Relaxed structures: CaH2

In CaH2, one Ca atom in 8 was replaced by Sb, La or Lu. All runs used one cell of 24 atoms, in which the atoms and the lattice relaxed.

Sb substituting for Ca in CaH2 (Pnma), 1 in 8, relaxed in PBEsol (GPAW):
24
Lattice="-5.598 3.6396 -0.0294 5.598 3.6396 0.0294 -0.0346 -3.6396 -6.6531" pbc="T T T"
H 0.864 -0.861 -6.085
H 0.864 2.681 -6.085
Ca -1.375 -0.903 -6.025
Ca -1.375 2.723 -6.025
H -2.967 0.91 -5.42
H 2.742 0.91 -5.361
H -0.175 4.55 -4.721
H -0.366 0.91 -4.642
Ca 1.5 -0.965 -3.939
Ca 1.5 2.784 -3.939
H -1.794 -0.899 -3.818
H -1.794 2.719 -3.818
H 1.996 0.91 -2.869
Sb -1.249 0.91 -2.844
H 1.126 4.55 -2.773
Ca -1.322 4.55 -2.595
H 0.082 -0.864 -1.996
H 0.082 2.684 -1.996
H -2.732 2.876 -1.261
H 2.866 2.583 -1.232
Ca 1.266 0.91 -0.722
Ca 1.524 4.55 -0.672
H -0.97 0.91 -0.527
H -0.708 4.55 -0.474

La substituting for Ca in CaH2 (Pnma), 1 in 8, spin-polarized, relaxed in PBEsol (GPAW):
24
Lattice="-5.8047 3.6102 -0.0073 5.8047 3.6102 0.0073 -0.0081 -3.6102 -6.7402" pbc="T T T"
H 0.868 -0.912 -6.251
H 0.868 2.717 -6.251
Ca -1.397 -0.925 -6.01
Ca -1.397 2.731 -6.01
H 2.751 0.903 -5.502
H -2.98 0.903 -5.377
H -0.139 0.903 -4.675
H -0.142 4.513 -4.634
Ca 1.473 -0.904 -4.109
Ca 1.473 2.71 -4.109
H 3.721 2.657 -3.865
H -2.083 2.758 -3.872
H -3.776 0.903 -2.869
H 1.945 0.903 -2.854
La -1.469 0.903 -2.679
Ca -1.506 4.513 -2.67
H 0.115 -0.963 -2.151
H 0.115 2.768 -2.151
H -2.734 2.641 -1.251
H 3.071 2.775 -1.244
Ca 1.48 0.903 -0.668
Ca 1.352 4.513 -0.698
H -0.775 0.903 -0.498
H -0.93 4.513 -0.486

Lu substituting for Ca in CaH2 (Pnma), 1 in 8, spin-polarized, relaxed in PBEsol (GPAW):
24
Lattice="-5.7349 3.5322 -0.0209 5.7349 3.5322 0.0209 -0.0237 -3.5322 -6.6376" pbc="T T T"
H 0.829 -0.875 -6.148
H 0.829 2.641 -6.148
Ca -1.423 -0.874 -5.926
Ca -1.423 2.64 -5.926
H -3.034 0.883 -5.472
H 2.724 0.883 -5.339
H -0.165 4.415 -4.56
H -0.247 0.883 -4.376
Ca 1.449 -0.874 -4.016
Ca 1.449 2.64 -4.016
H -2.011 2.543 -3.748
H 3.724 2.755 -3.727
H -3.632 0.883 -2.839
H 2.061 0.883 -2.815
Lu -1.511 0.883 -2.557
Ca -1.473 4.415 -2.631
H 0.022 -0.73 -2.149
H 0.022 2.496 -2.149
H -2.63 2.491 -1.326
H 3.104 2.807 -1.305
Ca 1.372 0.883 -0.728
Ca 1.411 4.415 -0.683
H -0.884 0.883 -0.563
H -0.845 4.415 -0.504
